Tetragonal AgBBr5 from first principles

This crystal was modelled from AgBF5 (P4/n) by replacing F by Br.

We optimised the atoms and lattice with plane-wave r2SCAN in VASP, keeping the symmetry. We then ran the hybrid HSE06 (VASP) on the result. For comparison we relaxed it with PBEsol (VASP).

Computing times, on virtual CPUs of a shared Intel Xeon server
Method | k-points | One run
r2SCAN (VASP) | 4×4×6 | 4.3 min on 6 CPUs
PBEsol (VASP) | 4×4×6 | 5.2 min on 2 CPUs
r2SCAN+D3(BJ) (VASP) | 4×4×6 | 7.4 min on 4 CPUs
rMS-RPBEl (VASP) | 4×4×6 | 6.7 min on 4 CPUs
HSE06 (VASP) | 4×4×6 | 18 min on 16 CPUs
One run is the wall time to compute the 14-atom cell from scratch, at fixed geometry with those k-points, plus any analysis of its bands, orbitals and charges, which differs between methods. HSE06 (VASP) takes its exact exchange from every second k-point along each axis.

A machine-learned potential finds that this structure, once disturbed, distorts and gains at least 7 meV per atom. The formation energy's elemental references include the Br2 molecule. Optical values are for the mean permittivity over polarisations, from direct transitions, broadened by 0.1 eV or more, and lack excitons, local fields and phonons. They have a k-mesh of their own (6×6×8), which can leave them a few per cent off. Free electrons have Gaussian fillings of 0.2 eV here, and an assumed damping of 0.1 eV. In tests on transparent crystals, the index at 589 nm was typically 11% too high in PBEsol and 6% too high in r2SCAN. In tests on known metals, the reflectance of orange or red light was typically 5 points off, but up to 30 in coloured ones such as copper and gold. In tests on known crystals, the index and extinction at 193 nm were typically 0.1 off, and at times 0.6. HSE06 tends to make a metal's bands too wide and its moments too large, so a GGA is often nearer to measurement. The density of states is a broadened average over interpolated bands, and can be 20% or more from the value at the Fermi level itself.

The crystal is tetragonal (P4/n). Its primitive cell in POSCAR format:
AgBBr5
1.0
8.4739 0 0
0 8.4739 0
0 0 5.2623
B Br Ag
2 10 2
Direct
0.5 0.5 0
0 0 0
0.5 0 0.6614
0 0.5 0.3386
0.3227 0.42 0.777
0.1773 0.08 0.223
0.08 0.8227 0.777
0.42 0.6773 0.223
0.6773 0.58 0.777
0.8227 0.92 0.223
0.92 0.1773 0.777
0.58 0.3227 0.223
0.5 0 0.1548
0 0.5 0.8452

Property | Method and value
Formation energy (eV/atom) | r2SCAN gives −0.514, PBEsol gives −0.453
Volume per atom (Å³) | r2SCAN gives 26.99, PBEsol gives 25.84
Reflectance at 589 nm (%) | r2SCAN gives 3.6, PBEsol gives 7.5
Refractive index at 589 nm | r2SCAN gives 1.25, PBEsol gives 1.44
Extinction coefficient at 193 nm | r2SCAN gives 0.68, PBEsol gives 1.06
Density of states within 0.4 eV of E_F (states/eV per atom) | r2SCAN gives 0.78, HSE06 gives 0.30, PBEsol gives 0.72

It has no band gap in r2SCAN, and the states at the Fermi level are mainly Br p and Ag d. It has none in HSE06 either.

At 0 K, the machine-learned potential PET-MAD-S 1.6 finds almost no stiffness against one strain.